Computed properties of TiTa2Mo5 (I4/mmm)

TiTa2Mo5 was derived from TiTa2W5 (I4/mmm) by replacing W by Mo.

The geometry is from r2SCAN (our DFT code, 500 eV cutoff) under symmetry constraints. Single-point runs followed with the hybrid HISS+SOC (our DFT code). Values from PBEsol (our DFT code) follow a separate relaxation.

Computing times, on virtual CPUs of a shared AMD EPYC server
Method | k-points | One run
r2SCAN (our DFT code) | 8×8×8 | 48 s on 1 CPU
PBEsol (our DFT code) | 8×8×8 | 30 s on 1 CPU
mBEEF (VASP) | 8×8×8 | not given
r2SCAN+SOC (our DFT code) | 8×8×8 | 66 s on 2 CPUs
HSE06 (our DFT code) | 7×7×7 | 45 s on 8 CPUs
HISS+SOC (our DFT code) | 7×7×7 | 4.7 min on 16 CPUs
One run is the wall time to compute the 8-atom cell from scratch, at fixed geometry with those k-points, plus any analysis of its bands, orbitals and charges, which differs between methods.

The resistivity is only the part that phonons cause in a perfect, ordered crystal, by the Boltzmann equation with harmonic phonons and no thermal expansion. In tests, half of 74 compounds measured 1.1 to 2 times r2SCAN's value, or 1.2 to 2.1 times PBEsol's, in part from their defects. A quarter measured more, carbides often several times as much, and a few about a third less than was computed. Spin-orbit coupling is left out, and can matter with Ta: in tests with Ta, W, Re, Ir and Pt, leaving it out put the resistivity 4 to 36% low. The mean over directions is the inverse of the mean conductivity, and is near a polycrystal's value. HISS+SOC tends to make a metal's bands too wide and its moments too large, so a GGA is often nearer to measurement. HISS is a doubly range-separated hybrid on PBE, with exact exchange only at middle range. The density of states is a broadened average over interpolated bands, and can be 20% or more from the value at the Fermi level itself. A review of the runs doubts the density of states, as the average over energy may be far from the value at the Fermi level itself, and can even change the other way.

The crystal is tetragonal, I4/mmm (No. 139), with a = 6.366 Å, c = 6.371 Å. Its sites are Ti 2a (0, 0, 0); Ta 4c (0, 1/2, 0); Mo 2b (0, 0, 1/2), 8f (1/4, 1/4, 1/4).

Property | r2SCAN | PBEsol | HISS+SOC
Formation energy (eV/atom) | −0.138 | −0.143 | n/a
Volume per atom (Å³) | 16.14 | 15.81 | n/a
Resistivity from phonons at 300 K (mean over directions), in μΩ cm | 6.5 | 5.7 | n/a
Bulk modulus (GPa) | n/a | 239 | n/a
Density of states at E_F (states/eV per atom) | 0.76 | 0.74 | 0.68

It has no band gap in r2SCAN. It has none in HSE06 or HISS+SOC either.

At 0 K, r2SCAN finds no imaginary vibration in a supercell of 64 atoms.